W2NbGe2 (P4/mbm)

This crystal was derived from Ti2NbGe2 (P4/mbm) by replacing Ti by Hf, then replacing Hf by W.

Our DFT code relaxed the cell in r2SCAN, with our DFT code's soft PAW datasets, plane waves to 500 eV, Gaussian smearing of 0.1 eV. That geometry also served for the hybrid HSE06 (our DFT code). A copy was also relaxed with PBEsol (our DFT code).

Computing times, on virtual CPUs of a shared AMD EPYC server
Method | k-points | One run
r2SCAN (our DFT code) | 4×4×8 | 41 s on 1 CPU
r2SCAN (VASP) | 4×4×8 | not given
PBEsol (our DFT code) | 4×4×8 | 25 s on 1 CPU
MS1 (VASP) | 4×4×8 | not given
revTPSS (VASP) | 4×4×8 | not given
HSE06 (our DFT code) | 4×4×8 | 73 s on 4 CPUs
One run is the wall time to compute the 10-atom cell from scratch, at fixed geometry with those k-points, plus any analysis of its bands, orbitals and charges, which differs between methods.

A machine-learned potential finds that this structure, once disturbed, distorts and gains at least 13 meV per atom. HSE06 tends to make a metal's bands too wide and its moments too large, so a GGA is often nearer to measurement. The density of states is a broadened average over interpolated bands, and can be 20% or more from the value at the Fermi level itself.

The crystal is tetragonal (P4/mbm). Its primitive cell in POSCAR format:
W2NbGe2
1.0
7.0414 0 0
0 7.0414 0
0 0 3.1947
W Ge Nb
4 4 2
Direct
0.1453 0.6453 0
0.8547 0.3547 0
0.3547 0.1453 0
0.6453 0.8547 0
0.3525 0.8525 0.5
0.6475 0.1475 0.5
0.1475 0.3525 0.5
0.8525 0.6475 0.5
0 0 0.5
0.5 0.5 0.5

At 0 K, PBEsol finds it unstable, with imaginary vibration at the zone centre (down to 38i cm⁻¹). In r2SCAN it is unstable against its elements.

Property | Method and value
Formation energy (eV/atom) | r2SCAN gives 0.181, PBEsol gives 0.090
Volume per atom (Å³) | r2SCAN gives 15.84, PBEsol gives 15.64
Bulk modulus (GPa) | PBEsol gives 217
Density of states at E_F (states/eV per atom) | r2SCAN gives 0.72, HSE06 gives 0.61, PBEsol gives 0.71
Shear modulus (GPa) | PBEsol gives 72
Debye temperature from elasticity (K) | PBEsol gives 317

It has no band gap in r2SCAN, and the states at the Fermi level are mainly W d and Nb d. It has none in HSE06 either.